Relaxed structures: NbTi3O8

One point defect at a time was put into NbTi3O8: O vacancy (site 3 of 8); O vacancy (site 6 of 8); Ti vacancy (site 1 of 3). The perfect cell has 36 atoms. Its lattice was held, and the atoms relaxed.

NbTi3O8 (Cm), relaxed in r2SCAN:
{"group": "Cm", "cell": {"a": 10.32, "b": 3.848, "c": 7.691, "beta": 111.51}, "sites": [["Nb", "2a", 0.4988, 0.5, 0.9933], ["O", "2a", 0.0405, 0.5, 0.5196], ["O", "2a", 0.0443, 0.5, 0.0206], ["O", "2a", 0.2064, 0, 0.6041], ["O", "2a", 0.2111, 0, 0.1068], ["O", "2a", 0.2902, 0.5, 0.3968], ["O", "2a", 0.2919, 0.5, 0.8953], ["O", "2a", 0.4579, 0.5, 0.7259], ["O", "2a", 0.4581, 0.5, 0.2302], ["Ti", "2a", 0.0018, 0, 0.5018], ["Ti", "2a", 0.2424, 0.5, 0.6182], ["Ti", "2a", 0.2566, 0.5, 0.1375]]}

NbTi3O8 (Cm), relaxed in PBEsol:
{"group": "Cm", "cell": {"a": 10.258, "b": 3.841, "c": 7.676, "beta": 111.63}, "sites": [["Nb", "2a", 0.4988, 0.5, 0.9935], ["O", "2a", 0.0395, 0.5, 0.5192], ["O", "2a", 0.0437, 0.5, 0.02], ["O", "2a", 0.2072, 0, 0.6048], ["O", "2a", 0.2119, 0, 0.1071], ["O", "2a", 0.2893, 0.5, 0.3963], ["O", "2a", 0.2911, 0.5, 0.895], ["O", "2a", 0.4584, 0.5, 0.7259], ["O", "2a", 0.4592, 0.5, 0.2308], ["Ti", "2a", 0.002, 0, 0.5019], ["Ti", "2a", 0.2424, 0.5, 0.6181], ["Ti", "2a", 0.2566, 0.5, 0.1374]]}

NbTi3O8 (Cm), relaxed in r2SCAN+D3(BJ)-ATM:
{"group": "Cm", "cell": {"a": 10.284, "b": 3.844, "c": 7.683, "beta": 111.55}, "sites": [["Nb", "2a", 0.4989, 0.5, 0.9933], ["O", "2a", 0.0399, 0.5, 0.5194], ["O", "2a", 0.044, 0.5, 0.0203], ["O", "2a", 0.2068, 0, 0.6045], ["O", "2a", 0.2117, 0, 0.107], ["O", "2a", 0.2897, 0.5, 0.3966], ["O", "2a", 0.2914, 0.5, 0.8951], ["O", "2a", 0.4581, 0.5, 0.726], ["O", "2a", 0.4587, 0.5, 0.2305], ["Ti", "2a", 0.0018, 0, 0.5018], ["Ti", "2a", 0.2424, 0.5, 0.6182], ["Ti", "2a", 0.2566, 0.5, 0.1374]]}

A neutral O vacancy (site 3 of 8) in NbTi3O8 (Cm), 36-atom cell, relaxed in r2SCAN:
35
Lattice="-2.7928 0 7.1659 5.1597 5.772 -0.0194 -5.1597 5.772 0.0194" pbc="T T T"
Nb -0.004 3.848 0.051
Nb -0.004 7.696 0.051
O 1.877 3.842 0.754
O -3.256 5.772 0.773
O 1.877 7.702 0.754
O -0.348 3.789 1.962
O -5.455 5.772 1.961
O -0.348 7.755 1.962
Ti 1.581 3.845 2.731
Ti -3.621 5.772 2.728
Ti 1.581 7.699 2.731
O -3.26 3.859 2.881
O 1.876 5.772 2.852
O -3.26 7.685 2.881
O -1.762 5.772 3.427
O -1.796 1.911 3.493
Ti 3.767 5.772 3.468
O -1.796 9.633 3.493
Ti -1.42 3.864 3.573
Ti -1.42 7.68 3.573
O 0.457 3.831 4.308
O 0.457 7.713 4.308
O -4.836 5.772 4.388
O -1.705 3.902 5.525
O -1.705 7.642 5.525
Ti 0.109 3.863 6.171
Ti 0.109 7.681 6.171
Ti -5.076 5.772 6.256
O 0.532 5.772 6.319
O -4.64 3.84 6.415
O -4.64 7.704 6.415
O -3.126 1.91 6.925
O -3.126 9.634 6.925
O -3.159 5.772 7.102
Nb -7.891 5.772 7.161

A neutral O vacancy (site 3 of 8) in NbTi3O8 (Cm), 36-atom cell, relaxed in PBEsol:
35
Lattice="-2.7894 0 7.1515 5.129 5.7621 -0.0288 -5.129 5.7621 0.0288" pbc="T T T"
Nb 0 3.84 0.051
Nb 0 7.684 0.051
O 1.875 3.839 0.752
O -3.226 5.762 0.774
O 1.875 7.686 0.752
O -0.357 3.784 1.956
O -5.444 5.762 1.963
O -0.357 7.74 1.956
Ti 1.568 3.838 2.721
Ti -3.618 5.762 2.718
Ti 1.568 7.686 2.721
O 1.848 5.762 2.848
O -3.257 3.854 2.871
O -3.257 7.67 2.871
O -1.757 5.762 3.424
O -1.787 1.909 3.494
Ti 3.732 5.762 3.462
O -1.787 9.615 3.494
Ti -1.423 3.862 3.565
Ti -1.423 7.662 3.565
O 0.45 3.821 4.297
O 0.45 7.703 4.297
O -4.804 5.762 4.391
O -1.712 3.9 5.508
O -1.712 7.624 5.508
Ti 0.098 3.854 6.152
Ti 0.098 7.67 6.152
Ti -5.039 5.762 6.251
O 0.522 5.762 6.292
O -4.628 3.83 6.403
O -4.628 7.695 6.403
O -3.109 1.906 6.912
O -3.109 9.618 6.912
O -3.151 5.762 7.086
Nb -7.863 5.762 7.167

A neutral O vacancy (site 3 of 8) in NbTi3O8 (Cm), 36-atom cell, relaxed in r2SCAN+D3(BJ)-ATM:
35
Lattice="-2.7891 0 7.159 5.1419 5.7661 -0.0237 -5.1419 5.7661 0.0237" pbc="T T T"
Nb -0.004 3.844 0.05
Nb -0.004 7.688 0.05
O 1.876 3.841 0.753
O -3.241 5.766 0.778
O 1.876 7.691 0.753
O -0.35 3.781 1.959
O -5.443 5.766 1.96
O -0.35 7.752 1.959
Ti 1.573 3.84 2.727
Ti -3.611 5.766 2.726
Ti 1.573 7.692 2.727
O 1.862 5.766 2.848
O -3.254 3.855 2.876
O -3.254 7.677 2.876
O -1.754 5.766 3.423
O -1.79 1.909 3.496
Ti 3.751 5.766 3.461
O -1.79 9.624 3.496
Ti -1.417 3.86 3.57
Ti -1.417 7.672 3.57
O 0.455 3.824 4.304
O 0.455 7.708 4.304
O -4.817 5.766 4.386
O -1.709 3.903 5.517
O -1.709 7.63 5.517
Ti 0.103 3.859 6.165
Ti 0.103 7.673 6.165
Ti -5.064 5.766 6.251
O 0.523 5.766 6.306
O -4.636 3.835 6.411
O -4.636 7.697 6.411
O -3.117 1.909 6.915
O -3.117 9.623 6.915
O -3.155 5.766 7.101
Nb -7.866 5.766 7.155

A neutral O vacancy (site 6 of 8) in NbTi3O8 (Cm), 36-atom cell, relaxed in r2SCAN:
35
Lattice="-2.7928 0 7.1659 5.1597 5.772 -0.0194 -5.1597 5.772 0.0194" pbc="T T T"
Nb -0.006 3.839 0.031
Nb -0.006 7.705 0.031
Nb -4.925 5.772 0.097
O 1.861 3.744 0.751
O 1.861 7.8 0.751
O -3.032 5.772 0.86
O -0.392 3.83 1.944
O -0.392 7.714 1.944
O -5.477 5.772 2.151
Ti -3.554 5.772 2.608
Ti 1.516 3.779 2.718
O 1.778 5.772 2.724
Ti 1.516 7.765 2.718
O -3.346 3.903 2.983
O -3.346 7.641 2.983
O -1.857 1.951 3.407
Ti 3.5 5.772 3.411
O -1.857 9.593 3.407
O -1.762 5.772 3.508
Ti -1.427 3.875 3.601
Ti -1.427 7.669 3.601
O 0.443 3.888 4.312
O 0.443 7.656 4.312
O -6.722 5.772 5.331
O -1.69 3.839 5.532
O -1.69 7.705 5.532
Ti 0.134 3.92 6.203
Ti 0.134 7.624 6.203
O -4.6 3.859 6.304
Ti -5.093 5.772 6.346
O -4.6 7.685 6.304
O 0.482 5.772 6.43
O -3.111 1.876 7.003
O -3.098 5.772 6.995
O -3.111 9.668 7.003

A neutral O vacancy (site 6 of 8) in NbTi3O8 (Cm), 36-atom cell, relaxed in PBEsol:
35
Lattice="-2.7894 0 7.1515 5.129 5.7621 -0.0288 -5.129 5.7621 0.0288" pbc="T T T"
Nb -0.005 3.832 0.032
Nb -0.005 7.692 0.032
Nb -4.9 5.762 0.11
O 1.858 3.742 0.747
O 1.858 7.782 0.747
O -3.013 5.762 0.861
O -0.399 3.827 1.938
O -0.399 7.697 1.938
O -5.466 5.762 2.13
Ti -3.547 5.762 2.609
Ti 1.507 3.778 2.71
O 1.755 5.762 2.715
Ti 1.507 7.746 2.71
O -3.338 3.893 2.974
O -3.338 7.631 2.974
O -1.838 1.948 3.409
Ti 3.477 5.762 3.402
O -1.838 9.576 3.409
O -1.759 5.762 3.506
Ti -1.429 3.869 3.59
Ti -1.429 7.655 3.59
O 0.44 3.883 4.304
O 0.44 7.642 4.304
O -6.716 5.762 5.347
O -1.695 3.832 5.516
O -1.695 7.692 5.516
Ti 0.123 3.91 6.186
Ti 0.123 7.614 6.186
O -4.59 3.85 6.29
Ti -5.071 5.762 6.335
O -4.59 7.674 6.29
O 0.479 5.762 6.413
O -3.1 1.875 6.997
O -3.088 5.762 6.973
O -3.1 9.65 6.997

A neutral O vacancy (site 6 of 8) in NbTi3O8 (Cm), 36-atom cell, relaxed in r2SCAN+D3(BJ)-ATM:
35
Lattice="-2.7891 0 7.159 5.1419 5.7661 -0.0237 -5.1419 5.7661 0.0237" pbc="T T T"
Nb -0.007 3.835 0.031
Nb -0.007 7.697 0.031
Nb -4.905 5.766 0.101
O 1.86 3.735 0.75
O 1.86 7.797 0.75
O -3.012 5.766 0.866
O -0.396 3.825 1.941
O -0.396 7.708 1.941
O -5.462 5.766 2.15
Ti -3.543 5.766 2.608
Ti 1.507 3.774 2.713
O 1.764 5.766 2.712
Ti 1.507 7.758 2.713
O -3.344 3.9 2.988
O -3.344 7.633 2.988
O -1.848 1.949 3.406
Ti 3.482 5.766 3.401
O -1.848 9.583 3.406
O -1.755 5.766 3.507
Ti -1.425 3.87 3.599
Ti -1.425 7.662 3.599
O 0.442 3.889 4.309
O 0.442 7.644 4.309
O -6.711 5.766 5.327
O -1.692 3.836 5.525
O -1.692 7.696 5.525
Ti 0.13 3.916 6.197
Ti 0.13 7.617 6.197
O -4.593 3.856 6.291
Ti -5.084 5.766 6.34
O -4.593 7.677 6.291
O 0.473 5.766 6.426
O -3.102 1.875 6.996
O -3.089 5.766 6.99
O -3.102 9.657 6.996

A neutral Ti vacancy (site 1 of 3) in NbTi3O8 (Cm), 36-atom cell, relaxed in r2SCAN:
35
Lattice="-2.7928 0 7.1659 5.1597 5.772 -0.0194 -5.1597 5.772 0.0194" pbc="T T T"
O 1.89 3.823 0.769
O -3.269 5.772 0.846
O 1.89 7.721 0.769
O -0.347 3.813 1.943
O -5.514 5.772 1.948
O -0.347 7.731 1.943
Ti 1.591 3.88 2.695
O 1.849 5.772 2.746
Ti 1.591 7.664 2.695
Ti -3.649 5.772 2.761
O -3.238 3.84 2.888
O -3.238 7.704 2.888
O -1.767 1.926 3.425
O -1.767 9.618 3.425
O -1.751 5.772 3.463
Ti -1.408 3.855 3.57
Ti -6.404 5.772 3.639
Ti -1.408 7.689 3.57
O 0.45 3.901 4.31
O -4.718 5.772 4.268
O 0.45 7.643 4.31
O -7.198 5.772 5.357
O -1.736 3.833 5.536
O -1.736 7.711 5.536
Ti 0.108 3.905 6.26
Ti 0.108 7.639 6.26
O -4.638 3.718 6.417
O 0.436 5.772 6.427
O -4.638 7.826 6.417
O -3.138 1.866 7.047
O -3.138 9.678 7.047
Nb -2.943 3.889 7.136
Nb -7.673 5.772 7.137
O -2.921 5.772 7.139
Nb -2.943 7.655 7.136

A neutral Ti vacancy (site 1 of 3) in NbTi3O8 (Cm), 36-atom cell, relaxed in PBEsol:
35
Lattice="-2.7894 0 7.1515 5.129 5.7621 -0.0288 -5.129 5.7621 0.0288" pbc="T T T"
O 1.878 3.817 0.764
O 1.878 7.707 0.764
O -3.242 5.762 0.851
O -0.353 3.806 1.939
O -5.493 5.762 1.944
O -0.353 7.718 1.939
Ti 1.574 3.873 2.689
O 1.829 5.762 2.735
Ti 1.574 7.651 2.689
Ti -3.635 5.762 2.753
O -3.233 3.833 2.883
O -3.233 7.691 2.883
O -1.756 1.924 3.423
O -1.756 9.6 3.423
O -1.742 5.762 3.455
Ti -1.409 3.85 3.564
Ti -6.374 5.762 3.634
Ti -1.409 7.675 3.564
O 0.445 3.895 4.302
O -4.694 5.762 4.267
O 0.445 7.629 4.302
O -7.17 5.762 5.349
O -1.742 3.83 5.519
O -1.742 7.694 5.519
Ti 0.099 3.895 6.245
Ti 0.099 7.63 6.245
O -4.631 3.713 6.405
O 0.432 5.762 6.415
O -4.631 7.812 6.405
O -3.124 1.867 7.036
O -3.124 9.657 7.036
Nb -2.931 3.881 7.125
Nb -7.647 5.762 7.128
O -2.919 5.762 7.128
Nb -2.931 7.644 7.125

A neutral Ti vacancy (site 1 of 3) in NbTi3O8 (Cm), 36-atom cell, relaxed in r2SCAN+D3(BJ)-ATM:
35
Lattice="-2.7891 0 7.159 5.1419 5.7661 -0.0237 -5.1419 5.7661 0.0237" pbc="T T T"
O 1.885 3.819 0.768
O -3.246 5.766 0.847
O 1.885 7.713 0.768
O -0.351 3.81 1.94
O -0.351 7.723 1.94
O -5.494 5.766 1.95
Ti 1.584 3.876 2.687
O 1.841 5.766 2.738
Ti 1.584 7.656 2.687
Ti -3.637 5.766 2.761
O -3.233 3.836 2.885
O -3.233 7.697 2.885
O -1.758 1.924 3.425
O -1.758 9.608 3.425
O -1.742 5.766 3.462
Ti -1.406 3.85 3.568
Ti -6.383 5.766 3.644
Ti -1.406 7.682 3.568
O 0.449 3.898 4.306
O -4.698 5.766 4.274
O 0.449 7.635 4.306
O -7.182 5.766 5.354
O -1.74 3.83 5.527
O -1.74 7.702 5.527
Ti 0.102 3.902 6.25
Ti 0.102 7.63 6.25
O -4.639 3.718 6.41
O 0.426 5.766 6.42
O -4.639 7.815 6.41
O -3.131 1.866 7.041
O -3.131 9.667 7.041
Nb -2.944 3.886 7.129
Nb -7.648 5.766 7.137
O -2.916 5.766 7.133
Nb -2.944 7.646 7.129
